Relaxed structures: KNdO2

Films of KNdO2 with (11-20) faces were cut to different thicknesses. Each has the bulk's composition, and bare surfaces. Indices refer to the conventional cell of the ordered crystal (R-3m). The in-plane lattice was held at the bulk's, and all atoms relaxed.

KNdO2 (R-3m), spin-polarized, relaxed in PBE (VASP):
{"group": "R-3m", "cell": {"a": 3.625, "c": 18.788}, "sites": [["K", "3a", 0, 0, 0], ["Nd", "3b", 0, 0, 0.5], ["O", "6c", 0, 0, 0.2295]]}

The (11-20) surface of KNdO2 (R-3m), 3.6 Å film, spin-polarized, relaxed in PBE (VASP):
8
Lattice="6.6033 -0.0113 0 -1.9796 5.958 0 0 0 14.8049" pbc="T T F"
K -0.99 2.979 6.402
Nd 3.302 -0.006 6.742
O 1.499 1.43 6.806
O 3.125 4.516 6.806
O 4.115 1.537 7.999
O 0.509 4.409 7.999
Nd 2.312 2.973 8.063
K 0 0 8.403

The (11-20) surface of KNdO2 (R-3m), 5.4 Å film, spin-polarized, relaxed in PBE (VASP):
12
Lattice="6.6033 -0.0113 0 -1.9796 5.958 0 0 0 16.6098" pbc="T T F"
K -0.99 2.979 6.389
Nd 3.302 -0.006 6.63
O 1.652 1.424 6.665
O 2.971 4.522 6.665
K 0 0 8.305
O 4.162 1.35 8.305
Nd 2.312 2.973 8.305
O 0.462 4.597 8.305
O 1.652 1.424 9.945
O 2.971 4.522 9.945
Nd 3.302 -0.006 9.98
K -0.99 2.979 10.221

The (11-20) surface of KNdO2 (R-3m), 7.2 Å film, spin-polarized, relaxed in PBE (VASP):
16
Lattice="6.6033 -0.0113 0 -1.9796 5.958 0 0 0 18.4147" pbc="T T F"
K -0.99 2.979 6.361
Nd 3.302 -0.006 6.671
O 1.569 1.439 6.712
O 3.054 4.508 6.712
Nd 2.312 2.973 8.149
O 4.122 1.383 8.169
O 0.502 4.564 8.169
K 0 0 8.315
K -0.99 2.979 10.1
O 1.492 1.585 10.246
O 3.132 4.362 10.246
Nd 3.302 -0.006 10.266
O 4.044 1.529 11.702
Nd 2.312 2.973 11.744
O 0.58 4.418 11.702
K 0 0 12.054
